Relaxed structures from a DFT study of Pd on In's site in In2O3 (Ia-3)

They can include metastable forms and reference structures, such as a clean host or a free molecule. Learned potentials proposed many of the starting structures, and made any amorphous part.

A periodic cell (In31O48Pd, charge +1), relaxed in HSE06:
80
Lattice="0 0 -10.1568 0 10.1568 0 10.1568 0 0" pbc="T T T"
In 7.627 2.179 -10.146
In 2.53 2.877 -10.133
O 8.845 8.882 -9.29
O 3.671 1.349 -9.201
O 6.514 3.735 -9.186
O 1.42 6.449 -9.187
O 9.286 1.312 -8.883
O 0.957 3.672 -8.809
O 8.805 6.099 -8.751
O 6.049 6.52 -8.828
O 4.056 8.748 -8.809
O 1.273 9.287 -8.849
O 6.448 0.972 -8.738
O 3.73 4.109 -8.732
In 5.088 2.55 -7.958
In 0.012 7.627 -7.979
In 2.876 0.025 -7.629
In 2.2 5.089 -7.608
In 7.275 5.094 -7.621
In 7.976 10.143 -7.63
In 0.025 2.53 -7.28
In 5.061 7.618 -7.279
O 1.349 0.957 -6.487
O 8.825 4.106 -6.523
O 3.734 6.056 -6.497
O 9.184 8.736 -6.452
O 6.42 9.183 -6.518
O 4.109 1.426 -6.428
O 6.055 3.662 -6.425
O 0.972 6.515 -6.423
O 8.747 1.351 -6.102
O 6.494 6.422 -6.059
O 3.635 8.825 -6.053
O 1.426 3.732 -6.049
In 5.077 -0.001 -5.081
In 10.156 0 -5.081
In 2.549 2.201 -5.071
In 7.618 2.88 -5.097
In 5.077 5.078 -5.081
In 10.155 5.078 -5.081
In 2.537 7.276 -5.065
In 7.605 7.955 -5.091
O 6.52 1.331 -4.109
O 3.661 3.734 -4.103
O 8.729 6.425 -4.112
O 1.407 8.806 -4.059
O 0.971 1.421 -3.71
O 9.182 3.641 -3.738
O 6.421 4.1 -3.664
O 4.099 6.494 -3.737
O 6.045 8.729 -3.734
O 8.806 9.198 -3.674
O 3.735 0.973 -3.644
O 1.33 6.05 -3.638
In 5.093 2.537 -2.883
In 10.13 7.626 -2.88
In 7.954 5.068 -2.553
In 2.179 0.014 -2.532
In 2.879 5.062 -2.541
In 7.277 10.13 -2.534
In 10.142 2.529 -2.182
In 5.066 7.606 -2.204
O 6.098 1.407 -1.354
O 1.35 4.056 -1.41
O 6.424 6.046 -1.429
O 9.198 6.484 -1.352
O 3.706 9.184 -1.424
O 8.88 0.869 -1.314
O 4.105 3.635 -1.334
O 0.868 8.847 -1.276
O 8.734 3.707 -0.975
O 3.64 6.42 -0.976
O 6.484 8.806 -0.961
O 1.31 1.274 -0.872
In 5.077 -0.001 -0.003
Pd 10.153 0.002 -0.002
In 5.077 5.078 -0.002
In 10.155 5.078 -0.003
In 7.625 7.279 -0.028
In 2.528 7.976 -0.016

A periodic cell (In31O48Pd, net moment 1 μB), relaxed in HSE06:
80
Lattice="0 0 -10.1568 0 10.1568 0 10.1568 0 0" pbc="T T T"
In 2.522 2.864 -10.153
In 2.538 7.977 -10.144
O 8.838 8.861 -9.259
O 3.661 1.342 -9.199
O 6.511 3.732 -9.201
O 1.435 6.399 -9.202
O 9.249 1.348 -8.895
O 0.965 3.655 -8.82
O 6.065 6.508 -8.831
O 4.137 8.742 -8.819
O 6.446 0.976 -8.75
O 3.736 4.102 -8.743
O 8.818 6.089 -8.747
O 1.393 9.14 -8.698
In 5.089 2.54 -7.975
In 0.036 7.627 -7.976
In 7.988 10.144 -7.654
In 2.203 5.076 -7.62
In 7.285 5.085 -7.637
In 2.893 10.154 -7.62
In 0.017 2.518 -7.303
In 5.087 7.617 -7.282
O 1.35 0.967 -6.494
O 8.825 4.103 -6.531
O 3.743 6.052 -6.507
O 6.436 9.189 -6.52
O 4.113 1.423 -6.432
O 6.054 3.662 -6.437
O 0.982 6.5 -6.42
O 9.191 8.734 -6.445
O 8.743 1.347 -6.099
O 1.424 3.73 -6.06
O 6.507 6.42 -6.06
O 3.664 8.811 -6.043
In 0.003 0.002 -5.088
In 5.081 0.001 -5.088
In 2.542 2.197 -5.08
In 7.621 2.885 -5.103
In 0.003 5.08 -5.088
In 5.082 5.08 -5.088
In 2.542 7.275 -5.072
In 7.621 7.963 -5.095
O 6.499 1.349 -4.132
O 3.656 3.74 -4.115
O 8.739 6.43 -4.116
O 1.42 8.813 -4.077
O 9.18 3.66 -3.755
O 3.727 0.971 -3.655
O 0.972 1.426 -3.731
O 6.42 4.108 -3.668
O 4.108 6.497 -3.739
O 6.05 8.737 -3.743
O 8.813 9.193 -3.682
O 1.337 6.058 -3.645
In 5.075 2.543 -2.894
In 10.147 7.642 -2.872
In 7.271 0.006 -2.556
In 7.959 5.085 -2.555
In 2.175 0.016 -2.522
In 2.878 5.075 -2.539
In 10.127 2.533 -2.2
In 5.073 7.62 -2.201
O 8.771 1.02 -1.477
O 6.026 1.418 -1.357
O 1.344 4.071 -1.428
O 6.426 6.058 -1.432
O 9.198 6.505 -1.355
O 3.717 9.184 -1.425
O 4.098 3.652 -1.345
O 0.913 8.813 -1.28
O 8.728 3.761 -0.974
O 3.652 6.428 -0.975
O 6.502 8.818 -0.977
O 1.325 1.299 -0.916
Pd 0.003 0.002 -0.009
In 5.082 0.002 -0.009
In 7.625 2.183 -0.031
In 0.003 5.08 -0.01
In 5.081 5.08 -0.009
In 7.641 7.296 -0.022

A periodic cell (In31O48Pd, net moment 1 μB), relaxed in HSE06:
80
Lattice="0 0 -10.1568 0 10.1568 0 10.1568 0 0" pbc="T T T"
In 7.623 2.191 -10.126
In 2.516 2.864 -10.146
O 3.652 1.346 -9.2
O 6.496 3.746 -9.179
O 1.424 6.435 -9.19
O 8.807 8.884 -9.248
O 9.139 1.463 -8.773
O 0.963 3.672 -8.813
O 6.053 6.522 -8.826
O 4.066 8.737 -8.818
O 1.295 9.25 -8.837
O 6.396 0.964 -8.729
O 3.728 4.107 -8.739
O 8.809 6.088 -8.743
In 5.071 2.546 -7.959
In 0.013 7.642 -7.988
In 2.863 0.015 -7.64
In 7.972 0.021 -7.624
In 2.194 5.084 -7.62
In 7.27 5.094 -7.62
In 10.15 2.546 -7.271
In 5.07 7.625 -7.284
O 1.339 0.967 -6.502
O 8.807 4.122 -6.5
O 3.737 6.05 -6.508
O 6.424 9.189 -6.511
O 4.1 1.423 -6.426
O 6.048 3.658 -6.421
O 0.969 6.51 -6.435
O 9.181 8.74 -6.447
O 6.495 6.426 -6.054
O 3.647 8.821 -6.065
O 8.738 1.347 -6.028
O 1.42 3.734 -6.05
In 5.077 0 -5.082
In 10.155 -0.001 -5.082
In 2.538 2.192 -5.075
In 7.612 2.885 -5.077
In 5.076 5.078 -5.082
In 10.155 5.078 -5.082
In 2.541 7.271 -5.087
In 7.616 7.965 -5.089
O 6.506 1.335 -4.098
O 3.658 3.73 -4.109
O 8.732 6.422 -4.114
O 1.415 8.809 -4.136
O 3.729 0.966 -3.652
O 0.973 1.416 -3.717
O 9.184 3.646 -3.729
O 6.416 4.106 -3.656
O 1.346 6.033 -3.664
O 4.105 6.498 -3.743
O 6.054 8.734 -3.737
O 8.814 9.189 -3.661
In 5.083 2.53 -2.88
In 0.003 7.609 -2.894
In 2.883 5.063 -2.543
In 7.96 5.071 -2.543
In 2.18 10.135 -2.538
In 7.291 10.142 -2.523
In 10.14 2.514 -2.176
In 5.082 7.61 -2.204
O 1.344 4.068 -1.42
O 6.426 6.049 -1.425
O 9.19 6.484 -1.351
O 1.014 8.691 -1.392
O 3.757 9.191 -1.435
O 8.859 0.905 -1.324
O 6.087 1.419 -1.345
O 4.1 3.634 -1.338
O 8.731 3.72 -0.973
O 3.657 6.411 -0.984
O 6.501 8.811 -0.964
O 1.345 1.272 -0.915
In 5.076 0 -0.004
In 5.077 5.078 -0.004
In 10.155 5.078 -0.004
In 7.638 7.292 -0.018
In 2.529 7.966 -0.038
Pd 0.001 10.154 -0.004

A periodic cell (In31O48Pd, charge -1), relaxed in HSE06:
80
Lattice="0 0 -10.1568 0 10.1568 0 10.1568 0 0" pbc="T T T"
In 2.539 7.97 -10.098
O 3.642 1.333 -9.188
O 6.504 3.727 -9.214
O 1.437 6.333 -9.216
O 8.84 8.836 -9.217
O 9.203 1.382 -8.917
O 6.439 0.983 -8.758
O 0.972 3.628 -8.826
O 6.075 6.493 -8.827
O 4.221 8.744 -8.822
O 3.74 4.09 -8.747
O 8.822 6.072 -8.733
O 1.558 8.91 -8.472
In 5.09 2.53 -7.987
In 0.034 7.608 -7.956
In 7.999 10.145 -7.678
In 2.202 5.059 -7.626
In 7.287 5.07 -7.644
In 2.919 10.139 -7.593
In 0.004 2.5 -7.327
In 5.108 7.615 -7.277
O 1.345 0.97 -6.503
O 8.823 4.093 -6.534
O 3.746 6.046 -6.512
O 6.451 9.193 -6.517
O 4.114 1.424 -6.43
O 6.052 3.659 -6.44
O 0.982 6.471 -6.405
O 9.192 8.729 -6.423
O 8.736 1.341 -6.095
O 1.42 3.723 -6.067
O 6.516 6.416 -6.056
O 3.701 8.797 -6.015
In 0.003 0.002 -5.087
In 5.082 0.002 -5.088
In 2.53 2.192 -5.083
In 7.624 2.884 -5.097
In 0.003 5.08 -5.088
In 5.081 5.08 -5.088
In 2.539 7.276 -5.079
In 7.633 7.968 -5.091
O 6.463 1.363 -4.16
O 3.647 3.744 -4.12
O 8.742 6.436 -4.109
O 1.427 8.819 -4.081
O 0.97 1.43 -3.753
O 9.181 3.689 -3.77
O 3.712 0.966 -3.659
O 6.416 4.113 -3.664
O 4.111 6.5 -3.736
O 6.049 8.736 -3.745
O 8.818 9.189 -3.672
O 1.34 6.067 -3.641
In 5.055 2.544 -2.899
In 0.002 7.659 -2.848
In 7.245 0.022 -2.582
In 2.164 0.015 -2.498
In 2.876 5.09 -2.532
In 7.96 5.101 -2.55
In 10.13 2.553 -2.22
In 5.072 7.63 -2.189
O 8.606 1.25 -1.701
O 5.942 1.415 -1.354
O 1.341 4.088 -1.442
O 6.422 6.069 -1.429
O 3.723 9.178 -1.418
O 4.088 3.667 -1.348
O 9.19 6.532 -1.349
O 0.956 8.778 -1.257
O 1.326 1.325 -0.962
O 8.726 3.827 -0.959
O 3.658 6.433 -0.961
O 6.521 8.827 -0.988
In 7.623 2.191 -0.077
Pd 0.005 0.003 -0.007
In 5.081 0.002 -0.01
In 2.509 2.847 -0.009
In 0.003 5.081 -0.009
In 5.081 5.08 -0.01
In 7.653 7.313 -0.01

A periodic cell (In31O48Pd, charge +1), relaxed in DD-RSH-CAM:
80
Lattice="0 0 -10.1568 0 10.1568 0 10.1568 0 0" pbc="T T T"
In 7.627 2.175 -10.15
In 2.531 2.88 -10.132
O 8.853 8.883 -9.294
O 3.677 1.354 -9.198
O 6.509 3.729 -9.185
O 1.412 6.456 -9.186
O 9.29 1.304 -8.885
O 1.271 9.291 -8.858
O 0.96 3.679 -8.804
O 8.8 6.102 -8.759
O 6.051 6.513 -8.824
O 4.054 8.756 -8.804
O 6.456 0.973 -8.746
O 3.727 4.108 -8.738
In 5.089 2.55 -7.959
In 0.009 7.628 -7.983
In 2.878 0.026 -7.627
In 2.199 5.09 -7.609
In 7.273 5.093 -7.622
In 7.98 10.147 -7.631
In 0.027 2.532 -7.278
In 5.062 7.619 -7.277
O 1.354 0.96 -6.481
O 8.82 4.105 -6.516
O 3.73 6.059 -6.491
O 9.182 8.743 -6.459
O 6.426 9.182 -6.513
O 4.107 1.421 -6.431
O 6.058 3.667 -6.428
O 0.972 6.51 -6.429
O 8.755 1.356 -6.104
O 1.421 3.729 -6.051
O 6.488 6.425 -6.061
O 3.642 8.821 -6.054
In 5.077 -0.001 -5.081
In 10.156 0 -5.081
In 2.549 2.2 -5.069
In 7.618 2.882 -5.096
In 5.077 5.078 -5.081
In 10.155 5.078 -5.081
In 2.536 7.274 -5.066
In 7.605 7.956 -5.093
O 6.513 1.335 -4.108
O 3.666 3.731 -4.101
O 8.734 6.428 -4.111
O 1.399 8.801 -4.057
O 0.972 1.413 -3.702
O 9.182 3.646 -3.732
O 6.424 4.097 -3.67
O 4.096 6.488 -3.734
O 6.047 8.734 -3.731
O 8.801 9.195 -3.681
O 3.729 0.974 -3.65
O 1.334 6.052 -3.646
In 5.092 2.537 -2.885
In 10.128 7.625 -2.882
In 7.955 5.066 -2.553
In 2.175 0.01 -2.532
In 2.881 5.063 -2.54
In 7.275 10.129 -2.535
In 10.146 2.529 -2.178
In 5.065 7.606 -2.203
O 6.101 1.399 -1.359
O 1.355 4.054 -1.402
O 6.427 6.048 -1.424
O 9.195 6.478 -1.357
O 3.699 9.183 -1.416
O 8.882 0.865 -1.306
O 4.104 3.643 -1.338
O 0.863 8.855 -1.274
O 8.742 3.7 -0.976
O 3.645 6.426 -0.977
O 6.477 8.802 -0.964
O 1.302 1.272 -0.868
In 5.077 -0.001 -0.003
Pd 10.153 0.003 -0.002
In 5.077 5.078 -0.003
In 10.155 5.078 -0.003
In 7.623 7.276 -0.03
In 2.528 7.98 -0.012

A periodic cell (In31O48Pd, net moment 1 μB), relaxed in DD-RSH-CAM:
80
Lattice="0 0 -10.1568 0 10.1568 0 10.1568 0 0" pbc="T T T"
In 2.523 2.866 -10.152
In 2.537 7.979 -10.141
O 8.845 8.861 -9.262
O 3.667 1.346 -9.196
O 6.505 3.728 -9.2
O 1.427 6.403 -9.199
O 9.252 1.342 -8.895
O 6.452 0.978 -8.758
O 0.968 3.661 -8.816
O 8.815 6.092 -8.754
O 6.067 6.501 -8.826
O 4.137 8.749 -8.814
O 3.732 4.1 -8.749
O 1.399 9.137 -8.7
In 5.09 2.54 -7.977
In 0.037 7.629 -7.98
In 7.992 10.147 -7.655
In 2.202 5.076 -7.621
In 7.283 5.086 -7.637
In 2.894 10.153 -7.619
In 0.018 2.52 -7.301
In 5.088 7.618 -7.28
O 1.354 0.97 -6.487
O 8.82 4.101 -6.524
O 3.739 6.054 -6.501
O 9.189 8.742 -6.451
O 6.441 9.188 -6.515
O 4.111 1.417 -6.436
O 6.057 3.669 -6.441
O 0.984 6.494 -6.425
O 8.75 1.352 -6.101
O 1.419 3.727 -6.061
O 6.501 6.424 -6.063
O 3.671 8.807 -6.045
In 0.003 0.002 -5.088
In 5.082 0.001 -5.088
In 2.541 2.195 -5.079
In 7.621 2.887 -5.103
In 0.003 5.08 -5.088
In 5.082 5.08 -5.088
In 2.542 7.273 -5.072
In 7.621 7.965 -5.096
O 6.492 1.353 -4.131
O 3.662 3.736 -4.113
O 8.744 6.433 -4.114
O 1.412 8.808 -4.074
O 9.179 3.666 -3.75
O 3.722 0.973 -3.66
O 0.974 1.418 -3.725
O 6.424 4.106 -3.674
O 1.342 6.059 -3.652
O 4.106 6.491 -3.735
O 6.052 8.743 -3.739
O 8.809 9.19 -3.689
In 5.075 2.542 -2.896
In 10.145 7.64 -2.874
In 7.269 0.007 -2.557
In 7.961 5.084 -2.555
In 2.171 0.013 -2.521
In 2.879 5.074 -2.539
In 10.126 2.531 -2.196
In 5.072 7.62 -2.199
O 8.764 1.023 -1.475
O 6.026 1.411 -1.362
O 1.348 4.068 -1.421
O 6.43 6.06 -1.427
O 9.195 6.5 -1.36
O 3.711 9.182 -1.417
O 4.096 3.659 -1.35
O 0.91 8.819 -1.28
O 8.735 3.757 -0.977
O 3.658 6.432 -0.976
O 6.496 8.813 -0.979
O 1.319 1.299 -0.914
Pd 0.003 0.002 -0.009
In 5.082 0.002 -0.009
In 7.625 2.181 -0.035
In 0.003 5.08 -0.009
In 5.081 5.08 -0.009
In 7.64 7.293 -0.023

A periodic cell (In31O48Pd, charge -1), relaxed in DD-RSH-CAM with forces of up to 0.12 eV/Å left:
80
Lattice="0 0 -10.1568 0 10.1568 0 10.1568 0 0" pbc="T T T"
In 2.539 7.968 -10.1
O 3.647 1.337 -9.185
O 6.497 3.725 -9.211
O 1.431 6.335 -9.212
O 8.842 8.831 -9.212
O 9.201 1.381 -8.912
O 6.442 0.985 -8.764
O 0.975 3.633 -8.821
O 3.736 4.088 -8.753
O 6.076 6.487 -8.823
O 4.22 8.75 -8.818
O 8.819 6.074 -8.738
O 1.567 8.906 -8.476
In 5.089 2.53 -7.988
In 0.038 7.61 -7.958
In 8.002 10.148 -7.679
In 2.201 5.058 -7.626
In 7.286 5.072 -7.644
In 2.921 10.135 -7.592
In 0.004 2.503 -7.325
In 5.109 7.616 -7.276
O 1.349 0.973 -6.496
O 8.817 4.093 -6.527
O 3.743 6.048 -6.505
O 6.456 9.192 -6.512
O 4.112 1.416 -6.434
O 6.054 3.666 -6.445
O 0.984 6.464 -6.409
O 9.191 8.737 -6.427
O 8.743 1.346 -6.096
O 1.415 3.72 -6.068
O 6.508 6.421 -6.058
O 3.708 8.792 -6.016
In 0.003 0.002 -5.087
In 5.082 0.002 -5.088
In 2.529 2.19 -5.082
In 7.623 2.886 -5.097
In 0.003 5.079 -5.088
In 5.081 5.08 -5.088
In 2.54 7.274 -5.079
In 7.634 7.97 -5.093
O 6.455 1.368 -4.16
O 3.655 3.739 -4.118
O 8.747 6.44 -4.108
O 1.419 8.813 -4.08
O 9.178 3.696 -3.766
O 3.707 0.968 -3.664
O 0.971 1.423 -3.749
O 6.42 4.112 -3.671
O 4.109 6.494 -3.731
O 6.051 8.744 -3.741
O 8.814 9.187 -3.678
O 1.345 6.067 -3.649
In 5.054 2.543 -2.899
In 0.003 7.656 -2.85
In 7.243 0.026 -2.584
In 2.16 0.012 -2.497
In 2.877 5.088 -2.532
In 7.962 5.101 -2.55
In 10.126 2.55 -2.218
In 5.073 7.63 -2.188
O 8.598 1.253 -1.697
O 5.942 1.409 -1.358
O 4.086 3.673 -1.353
O 1.343 4.087 -1.437
O 6.426 6.072 -1.423
O 9.188 6.527 -1.354
O 3.72 9.175 -1.411
O 0.958 8.78 -1.262
O 1.323 1.33 -0.967
O 8.733 3.825 -0.963
O 3.665 6.436 -0.964
O 6.516 8.823 -0.991
In 7.622 2.193 -0.076
Pd 0.005 0.003 -0.006
In 5.081 0.002 -0.01
In 2.508 2.849 -0.009
In 0.003 5.08 -0.009
In 5.081 5.08 -0.01
In 7.655 7.31 -0.01

A periodic cell (In31O48Pd, net moment 1 μB), relaxed in DD-RSH-CAM:
80
Lattice="0 0 -10.1568 0 10.1568 0 10.1568 0 0" pbc="T T T"
In 7.625 2.187 -10.125
In 2.517 2.866 -10.145
O 8.813 8.884 -9.251
O 3.658 1.35 -9.197
O 6.49 3.741 -9.178
O 1.416 6.442 -9.189
O 9.136 1.462 -8.767
O 0.965 3.678 -8.809
O 8.804 6.091 -8.751
O 6.054 6.515 -8.821
O 4.063 8.744 -8.814
O 1.296 9.252 -8.843
O 6.401 0.967 -8.736
O 3.724 4.106 -8.744
In 5.072 2.546 -7.96
In 0.01 7.643 -7.992
In 2.865 0.016 -7.64
In 7.974 0.024 -7.625
In 2.192 5.085 -7.621
In 7.268 5.093 -7.62
In 10.149 2.547 -7.269
In 5.07 7.625 -7.282
O 1.343 0.969 -6.496
O 8.803 4.121 -6.493
O 3.732 6.052 -6.502
O 9.179 8.748 -6.453
O 6.428 9.188 -6.505
O 4.098 1.417 -6.43
O 6.05 3.665 -6.425
O 0.97 6.505 -6.441
O 1.414 3.73 -6.051
O 6.489 6.431 -6.057
O 3.653 8.817 -6.066
O 8.745 1.352 -6.028
In 5.077 0 -5.082
In 10.155 -0.001 -5.082
In 2.538 2.19 -5.074
In 7.613 2.886 -5.077
In 5.076 5.078 -5.082
In 10.155 5.078 -5.082
In 2.54 7.269 -5.087
In 7.616 7.966 -5.089
O 6.5 1.339 -4.097
O 3.665 3.725 -4.106
O 8.738 6.426 -4.113
O 1.408 8.804 -4.136
O 3.725 0.968 -3.658
O 0.975 1.408 -3.711
O 9.183 3.651 -3.724
O 6.421 4.104 -3.662
O 1.35 6.034 -3.671
O 4.104 6.492 -3.739
O 6.055 8.739 -3.733
O 8.81 9.187 -3.667
In 5.083 2.53 -2.882
In 0.004 7.608 -2.896
In 2.885 5.063 -2.544
In 7.962 5.07 -2.543
In 2.178 10.132 -2.538
In 7.289 10.141 -2.524
In 10.143 2.513 -2.172
In 5.082 7.61 -2.202
O 1.349 4.065 -1.413
O 6.43 6.05 -1.42
O 9.188 6.477 -1.355
O 1.017 8.692 -1.399
O 3.753 9.189 -1.428
O 8.859 0.903 -1.317
O 6.089 1.412 -1.349
O 4.099 3.641 -1.343
O 8.739 3.714 -0.975
O 3.662 6.416 -0.985
O 6.496 8.807 -0.966
O 1.339 1.273 -0.912
In 5.076 0 -0.004
In 5.077 5.078 -0.004
In 10.155 5.078 -0.004
In 7.636 7.29 -0.02
In 2.527 7.97 -0.039
Pd 0.001 10.154 -0.004
